Relaxed structures: Ti2IrGe2

Films of Ti2IrGe2 were cut with (100) or (101) faces. Each has the bulk's composition, and bare surfaces. Indices refer to the conventional cell of the ordered crystal (P4/mnc). The in-plane lattice was held at the bulk's, and all atoms relaxed.

The (101) surface of Ti2IrGe2 (P4/mnc), 9.6 Å film, relaxed in r2SCAN:
40
Lattice="9.8086 0 0 0 6.4146 0 0 0 21.5329" pbc="T T F"
Ge 4.572 4.175 6.202
Ge 9.476 5.447 6.202
Ti 1.791 4.194 6.946
Ti 6.696 5.427 6.946
Ir 9.283 3.226 7.445
Ir 4.379 6.395 7.445
Ge 8.391 0.894 7.452
Ge 3.486 2.313 7.452
Ti 1.189 1.211 7.631
Ti 6.094 1.996 7.631
Ge 7.41 4.059 8.908
Ge 2.505 5.563 8.908
Ti 4.743 4.268 9.081
Ti 9.648 5.354 9.081
Ir 7.298 0.037 9.777
Ti 4.123 1.056 9.842
Ti 9.028 2.151 9.842
Ir 2.393 3.171 9.777
Ge 1.424 0.89 10.283
Ge 6.329 2.317 10.283
Ge 0.545 4.098 11.25
Ge 5.45 5.524 11.25
Ti 7.655 4.263 11.691
Ti 2.75 5.359 11.691
Ir 4.48 3.244 11.756
Ir 9.385 6.378 11.756
Ti 7.035 1.061 12.452
Ti 2.13 2.147 12.452
Ge 4.368 0.851 12.625
Ge 9.273 2.356 12.625
Ti 0.78 4.418 13.902
Ti 5.684 5.204 13.902
Ir 2.495 0.019 14.088
Ir 7.399 3.188 14.088
Ge 3.387 4.101 14.081
Ge 8.292 5.521 14.081
Ti 0.178 0.987 14.587
Ti 5.082 2.22 14.587
Ge 7.206 0.968 15.331
Ge 2.302 2.24 15.331

The (101) surface of Ti2IrGe2 (P4/mnc), 9.6 Å film, relaxed in PBEsol:
40
Lattice="9.7259 0 0 0 6.4005 0 0 0 21.5329" pbc="T T F"
Ge 4.567 4.171 6.229
Ge 9.43 5.43 6.229
Ti 1.827 4.196 6.972
Ti 6.69 5.405 6.972
Ge 8.356 0.884 7.499
Ge 3.493 2.316 7.499
Ir 9.225 3.22 7.462
Ir 4.362 6.381 7.462
Ti 1.224 1.193 7.647
Ti 6.087 2.007 7.647
Ge 7.377 4.054 8.934
Ge 2.514 5.546 8.934
Ti 4.737 4.264 9.082
Ti 9.6 5.337 9.082
Ir 7.238 0.036 9.79
Ir 2.375 3.165 9.79
Ti 4.104 1.053 9.851
Ti 8.967 2.147 9.851
Ge 1.42 0.888 10.286
Ge 6.283 2.313 10.286
Ge 0.533 4.088 11.247
Ge 5.396 5.513 11.247
Ir 4.441 3.236 11.743
Ti 7.575 4.253 11.682
Ti 2.712 5.347 11.682
Ir 9.304 6.365 11.743
Ti 6.942 1.064 12.451
Ti 2.079 2.137 12.451
Ge 4.302 0.854 12.599
Ge 9.165 2.346 12.599
Ti 0.729 4.393 13.886
Ti 5.592 5.207 13.886
Ge 3.323 4.084 14.034
Ge 8.186 5.517 14.034
Ir 2.453 0.019 14.071
Ir 7.316 3.181 14.071
Ti 0.126 0.996 14.56
Ti 4.989 2.204 14.56
Ge 7.112 0.971 15.304
Ge 2.249 2.229 15.304
